Relaxed structures: CaRuO3

The outermost plane of O on both faces of a (001) film of CaRuO3 was replaced by S or Se. The film has 30 atoms in its cell. They relaxed, at the in-plane lattice that an earlier step gave it.

A (001) film of CaRuO3, about 8 Å thick, spin-polarized, relaxed in PBEsol (doubtful):
30
Lattice="5.5347 0 0 0 7.5895 0 0 0 20.337" pbc="T T F"
O 1.717 0.201 6.642
O 1.717 3.594 6.642
O 0.124 5.692 7.068
Ca 2.571 5.692 7.355
Ca 3.002 1.897 7.461
Ru 0.168 3.828 7.629
Ru 0.168 7.556 7.629
O 5.322 1.897 7.843
O 3.886 4.131 8.493
O 3.886 7.253 8.493
O 1.096 4.2 9.282
O 1.096 7.184 9.282
O 2.524 1.897 9.611
Ru 2.767 0 10.168
Ca 0.354 1.897 10.178
Ru 2.767 3.795 10.168
Ca 5.18 5.692 10.159
O 3.011 5.692 10.726
O 4.439 0.406 11.055
O 4.439 3.389 11.055
O 1.648 0.336 11.844
O 1.648 3.458 11.844
O 0.213 5.692 12.494
Ru 5.367 0.033 12.708
Ru 5.367 3.762 12.708
Ca 2.533 5.692 12.876
Ca 2.964 1.897 12.982
O 5.411 1.897 13.269
O 3.818 3.996 13.695
O 3.818 7.389 13.695

A (001) film of CaRuO3, about 8 Å thick, with S for the outermost O, spin-polarized, relaxed in PBEsol:
30
Lattice="5.5347 0 0 0 7.5895 0 0 0 20.0529" pbc="T T F"
S 1.191 0.802 5.577
S 1.191 2.992 5.577
O 0.209 5.692 6.97
Ru 0.136 0.029 7.344
Ru 0.136 3.766 7.344
Ca 3.074 1.897 7.512
Ca 2.434 5.692 7.671
O 5.321 1.897 7.837
O 3.791 4.033 8.253
O 3.791 7.351 8.253
O 1.072 4.138 9.057
O 1.072 7.247 9.057
O 2.539 1.897 9.653
Ru 2.767 0 10.026
Ru 2.767 3.795 10.026
Ca 5.221 5.692 9.95
Ca 0.314 1.897 10.103
O 2.995 5.692 10.4
O 4.462 0.343 10.996
O 4.462 3.452 10.996
O 1.744 0.238 11.8
O 1.744 3.556 11.8
O 0.213 5.692 12.215
Ca 3.101 1.897 12.382
Ca 2.461 5.692 12.541
Ru 5.399 3.824 12.709
Ru 5.399 7.56 12.709
O 5.326 1.897 13.083
S 4.344 4.597 14.476
S 4.344 6.787 14.476

A (001) film of CaRuO3, about 8 Å thick, with Se for the outermost O, spin-polarized, relaxed in PBEsol:
30
Lattice="5.5347 0 0 0 7.5895 0 0 0 20.0529" pbc="T T F"
Se 1.346 0.647 5.399
Se 1.346 3.147 5.399
O 0.171 5.692 7.003
Ru 0.162 0.006 7.313
Ru 0.162 3.789 7.313
Ca 3.122 1.897 7.51
O 5.413 1.897 7.729
Ca 2.475 5.692 7.674
O 3.812 4.013 8.268
O 3.812 7.372 8.268
O 1.059 4.124 9.064
O 1.059 7.26 9.064
O 2.562 1.897 9.673
Ru 2.767 0 10.026
Ru 2.767 3.795 10.026
Ca 5.234 5.692 9.99
Ca 0.3 1.897 10.063
O 2.973 5.692 10.38
O 4.475 0.33 10.989
O 4.475 3.465 10.989
O 1.723 0.218 11.785
O 1.723 3.577 11.785
O 0.121 5.692 12.324
Ca 3.06 1.897 12.379
Ca 2.413 5.692 12.543
Ru 5.372 3.8 12.74
Ru 5.372 7.584 12.74
O 5.364 1.897 13.05
Se 4.188 4.442 14.654
Se 4.188 6.942 14.654
